Relaxed structures: HfVO4

Films of HfVO4 with (001) faces were cut to different thicknesses. Each has the bulk's composition, and bare surfaces. Indices refer to the conventional cell of the ordered crystal (P21). The in-plane lattice was held at the bulk's, and all atoms relaxed.

HfVO4 (P21), spin-polarized, relaxed in PBEsol:
{"group": "P2_1", "cell": {"a": 4.879, "b": 5.018, "c": 5.039, "beta": 99.44}, "sites": [["Hf", "2a", 0.2843, 0.036, 0.9572], ["O", "2a", 0.0583, 0.1654, 0.5684], ["O", "2a", 0.0969, 0.3656, 0.0916], ["O", "2a", 0.4367, 0.7296, 0.72], ["O", "2a", 0.4512, 0.7548, 0.2488], ["V", "2a", 0.2676, 0.4486, 0.4579]]}

The (001) surface of HfVO4 (P21), 5.0 Å film, spin-polarized, relaxed in PBEsol:
12
Lattice="4.8791 0 0 0 5.0178 0 0 0 17.5463" pbc="T T F"
O 4.394 2.881 6.6
Hf 1.378 2.446 6.943
O 2.313 3.94 7.633
O 2.823 1.239 7.678
V 3.818 2.738 8.472
O 0.639 1.809 8.628
O 0.187 4.318 8.918
V 1.887 0.229 9.074
O 3.393 1.431 9.913
O 2.883 3.748 9.869
Hf 4.328 4.955 10.603
O 1.312 0.372 10.946

The (001) surface of HfVO4 (P21), 9.9 Å film, spin-polarized, relaxed in PBEsol:
24
Lattice="4.8791 0 0 0 5.0178 0 0 0 22.5176" pbc="T T F"
O 4.409 2.9 6.66
Hf 1.416 2.44 6.948
O 2.804 1.194 7.64
O 2.323 3.91 7.7
V 3.879 2.774 8.516
O 0.654 1.764 8.619
V 1.811 0.229 9.038
O 0.175 4.263 9.071
O 3.335 1.391 9.906
O 2.812 3.764 9.999
O 1.273 0.618 10.888
Hf 4.306 4.86 11.028
Hf 2.227 2.351 11.489
O 0.38 3.127 11.63
O 3.721 1.256 12.519
O 3.198 3.9 12.611
O 1.478 1.754 13.447
V 4.722 2.738 13.479
O 0.999 4.273 13.899
V 2.653 0.265 14.001
O 4.21 1.401 14.818
O 3.728 3.702 14.878
Hf 0.238 4.949 15.569
O 2.123 0.391 15.858

The (001) surface of HfVO4 (P21), 14.9 Å film, spin-polarized, relaxed in PBEsol:
36
Lattice="4.8791 0 0 0 5.0178 0 0 0 27.4889" pbc="T T F"
O 4.413 2.902 6.661
Hf 1.421 2.437 6.945
O 2.803 1.186 7.634
O 2.326 3.9 7.713
V 3.884 2.77 8.518
O 0.651 1.749 8.606
V 1.808 0.227 9.04
O 0.177 4.245 9.086
O 3.341 1.386 9.903
O 2.812 3.765 10.017
O 1.259 0.638 10.879
Hf 4.303 4.853 11.045
Hf 2.247 2.343 11.489
O 0.411 3.162 11.698
O 3.713 1.237 12.513
O 3.193 3.878 12.643
O 1.477 1.709 13.432
V 4.775 2.775 13.533
V 2.584 0.266 13.956
O 1.003 4.218 14.057
O 4.166 1.369 14.846
O 3.646 3.746 14.976
O 2.069 0.653 15.79
Hf 0.233 4.852 16
Hf 3.056 2.344 16.444
O 1.22 3.147 16.61
O 4.547 1.256 17.471
O 4.018 3.895 17.586
O 2.302 1.736 18.403
V 0.672 2.736 18.449
O 1.829 4.258 18.882
V 3.475 0.261 18.971
O 0.154 1.391 19.776
O 4.556 3.695 19.855
Hf 1.059 4.946 20.544
O 2.946 0.393 20.828
